Trigonal In5AlP6 from first principles

The starting structure is that of InP (F-43m), with 1/6 of the In replaced by Al in one ordered arrangement.

How was it computed?
Structure relaxed by PBE in the program VASP. Also run on that structure: the hybrid HSE06+D3(BJ) (VASP). Relaxed separately: the machine-learned potential PET-OMat-S.

Computing times, on virtual CPUs of a shared server
Method | k-points | One run
PBE (VASP) | 7×7×1 | not given
SCAN (GPAW) | 7×7×1 | 32 min on 6 CPUs
HSE06+D3(BJ) (VASP) | 4×4×1 | not given
PET-OMat-S | n/a | under 1 s on 1 CPU
One run is the wall time to compute the 12-atom cell from scratch, at fixed geometry with those k-points, plus any analysis of its bands, orbitals and charges, which differs between methods.

The formation energy's elemental references include orthorhombic P.

Where are the atoms?
data_In5AlP6
_symmetry_space_group_name_H-M 'P3m1'
_symmetry_Int_Tables_number 156
_cell_length_a 4.158
_cell_length_b 4.158
_cell_length_c 20.382
_cell_angle_alpha 90
_cell_angle_beta 90
_cell_angle_gamma 120
loop_
_atom_site_label
_atom_site_fract_x
_atom_site_fract_y
_atom_site_fract_z
Al1 0 0 0.5003
P1 0 0 0.1263
P2 0.6667 0.3333 0.2962
P3 0.3333 0.6667 0.4672
P4 0 0 0.6167
P5 0.6667 0.3333 0.7865
P6 0.3333 0.6667 0.9564
In1 0 0 0
In2 0.6667 0.3333 0.1699
In3 0.3333 0.6667 0.34
In4 0.6667 0.3333 0.6603
In5 0.3333 0.6667 0.8301

What is known of its stability?
At 0 K, PBE finds no imaginary vibration at the zone centre.

What does the calculation predict?
Band gap (eV): PBE gives 0.72, HSE06+D3(BJ) gives 1.52
Formation energy (eV/atom): PBE gives −0.282, PET-OMat-S gives −0.282
Volume per atom (Å³): PBE gives 25.43, PET-OMat-S gives 25.44
Bulk modulus (GPa): PBE gives 63, PET-OMat-S gives 61
Harmonic-mean electron mass (m_e): PBE gives 0.064
Harmonic-mean hole mass (m_e): PBE gives 0.15

In PBE the gap is direct; the valence edge is mainly P p; the conduction edge is mainly P s and In s.